Relaxed structures: Cs2PbO3

In Cs2PbO3, one Pb atom in 6 was replaced by Sn or Sb. All runs used one cell of 36 atoms, in which the atoms and the lattice relaxed.

Sn substituting for Pb in Cs2PbO3 (Cmc21), 1 in 6, relaxed in PBEsol (VASP):
36
Lattice="-5.6464 3.8627 -6.0442 5.6464 3.8627 -6.0442 0 -7.7214 -6.0416" pbc="T T T"
Pb 0 0.709 -16.712
O -1.422 0.086 -15.165
O 1.422 0.086 -15.165
O 0 4.997 -13.897
Pb 0 -0.693 -13.677
O -1.423 -0.082 -12.124
O 1.423 -0.082 -12.124
O 0 2.718 -10.817
Cs -1.828 -2.734 -10.559
Cs 1.828 -2.734 -10.559
Pb 0 0.681 -10.628
Cs -3.809 1.126 -10.571
Cs 3.809 1.126 -10.571
Cs -1.835 4.989 -10.578
Cs 1.835 4.989 -10.578
O -1.379 0.033 -9.055
O 1.379 0.033 -9.055
O 0 4.998 -7.87
O 0 -2.629 -7.816
Cs -1.819 -4.954 -7.551
Cs 1.819 -4.954 -7.551
Sn 0 -0.682 -7.646
Cs -1.829 2.74 -7.558
Cs 1.829 2.74 -7.558
Cs -3.804 -1.124 -7.544
Cs 3.804 -1.124 -7.544
O -1.377 -0.106 -6.182
O 1.377 -0.106 -6.182
O -4.224 3.796 -6.115
O 4.224 3.796 -6.115
O 0 2.721 -4.855
O 0 -4.983 -4.842
Pb 0 0.683 -4.663
O -1.423 0.073 -3.112
O 1.423 0.073 -3.112
Pb 0 -0.692 -1.616

Sb substituting for Pb in Cs2PbO3 (Cmc21), 1 in 6, spin-polarized, relaxed in PBEsol (VASP):
36
Lattice="-5.6729 3.8578 -6.0992 5.6729 3.8578 -6.0992 0 -7.7061 -6.0932" pbc="T T T"
Pb 0 0.728 -16.873
O -1.426 0.121 -15.309
O 1.426 0.121 -15.309
O 0 4.977 -14.073
Pb 0 -0.694 -13.824
O -1.439 -0.114 -12.242
O 1.439 -0.114 -12.242
O 0 2.746 -10.922
Pb 0 0.686 -10.763
Cs -1.855 -2.734 -10.654
Cs 1.855 -2.734 -10.654
Cs -1.836 5.007 -10.664
Cs 1.836 5.007 -10.664
Cs -3.824 1.112 -10.615
Cs 3.824 1.112 -10.615
O -1.35 -0.013 -9.042
O 1.35 -0.013 -9.042
O 0 4.981 -8.036
O 0 -2.547 -7.846
Sb 0 -0.65 -7.701
Cs -1.837 -4.958 -7.591
Cs 1.837 -4.958 -7.591
Cs -3.85 -1.143 -7.574
Cs 3.85 -1.143 -7.574
Cs -1.838 2.773 -7.63
Cs 1.838 2.773 -7.63
O -1.34 -0.149 -6.29
O 1.34 -0.149 -6.29
O -4.246 3.787 -6.176
O 4.246 3.787 -6.176
O 0 -4.949 -4.953
O 0 2.748 -4.963
Pb 0 0.711 -4.668
O -1.437 0.083 -3.137
O 1.437 0.083 -3.137
Pb 0 -0.699 -1.629
